Relaxed structures: SnS2

In SnS2, one S atom in 18 was replaced by N, As or Br. All runs used one cell of 27 atoms, in which the atoms and the lattice relaxed.

N substituting for S in SnS2 (P-3m1), 1 in 18, spin-polarized, relaxed in r2SCAN+D3(BJ) (VASP):
{"group": "R3m", "cell": {"a": 10.926, "c": 17.779}, "sites": [["N", "3a", 0, 0, 0.9333], ["S", "3a", 0, 0, 0.3079], ["S", "3a", 0, 0, 0.6397], ["S", "9b", 0.2203, 0.4405, 0.4721], ["S", "9b", 0.2212, 0.1106, 0.1421], ["S", "9b", 0.2218, 0.4436, 0.1421], ["S", "18c", 0.004, 0.337, 0.6395], ["Sn", "9b", 0.1086, 0.2172, 0.8892], ["Sn", "9b", 0.1109, 0.2217, 0.2248], ["Sn", "9b", 0.1109, 0.5555, 0.2237]]}

N substituting for S in SnS2 (P-3m1), 1 in 18, spin-polarized, relaxed in rev-vdW-DF2 (VASP):
{"group": "R3m", "cell": {"a": 11.013, "c": 17.472}, "sites": [["N", "3a", 0, 0, 0.9347], ["S", "3a", 0, 0, 0.3107], ["S", "3a", 0, 0, 0.6424], ["S", "9b", 0.22, 0.4399, 0.4693], ["S", "9b", 0.2213, 0.1106, 0.1397], ["S", "9b", 0.2218, 0.4436, 0.1394], ["S", "18c", 0.004, 0.3368, 0.6421], ["Sn", "9b", 0.1079, 0.2159, 0.8896], ["Sn", "9b", 0.1108, 0.2216, 0.2248], ["Sn", "9b", 0.1111, 0.2222, 0.5569]]}

As substituting for S in SnS2 (P-3m1), 1 in 18, relaxed in rev-vdW-DF2 (VASP):
{"group": "R3m", "cell": {"a": 11.176, "c": 16.913}, "sites": [["As", "3a", 0, 0, 0.9906], ["S", "3a", 0, 0, 0.3056], ["S", "3a", 0, 0, 0.6398], ["S", "9b", 0.2211, 0.4423, 0.8008], ["S", "9b", 0.2212, 0.1106, 0.8031], ["S", "9b", 0.222, 0.111, 0.4663], ["S", "18c", 0.0068, 0.3347, 0.3086], ["Sn", "9b", 0.11, 0.555, 0.8868], ["Sn", "9b", 0.111, 0.5555, 0.5605], ["Sn", "9b", 0.111, 0.2221, 0.5534]]}

Br substituting for S in SnS2 (P-3m1), 1 in 18, relaxed in r2SCAN+D3(BJ) (VASP):
{"group": "R3m", "cell": {"a": 11.033, "c": 18.146}, "sites": [["Br", "3a", 0, 0, 0.9828], ["S", "3a", 0, 0, 0.3019], ["S", "3a", 0, 0, 0.6374], ["S", "9b", 0.218, 0.109, 0.139], ["S", "9b", 0.2194, 0.1097, 0.81], ["S", "9b", 0.2222, 0.1111, 0.4751], ["S", "18c", 0.0012, 0.334, 0.9694], ["Sn", "9b", 0.0991, 0.5496, 0.5514], ["Sn", "9b", 0.1104, 0.5552, 0.8889], ["Sn", "9b", 0.1105, 0.221, 0.5563]]}

Br substituting for S in SnS2 (P-3m1), 1 in 18, relaxed in rev-vdW-DF2 (VASP):
{"group": "R3m", "cell": {"a": 11.116, "c": 17.849}, "sites": [["Br", "3a", 0, 0, 0.985], ["S", "3a", 0, 0, 0.3052], ["S", "3a", 0, 0, 0.6398], ["S", "9b", 0.2171, 0.1086, 0.1369], ["S", "9b", 0.2211, 0.1105, 0.8064], ["S", "9b", 0.2221, 0.4443, 0.1393], ["S", "18c", 0.0006, 0.3335, 0.9722], ["Sn", "9b", 0.0996, 0.5498, 0.5507], ["Sn", "9b", 0.1103, 0.5551, 0.8896], ["Sn", "9b", 0.1106, 0.2212, 0.5562]]}
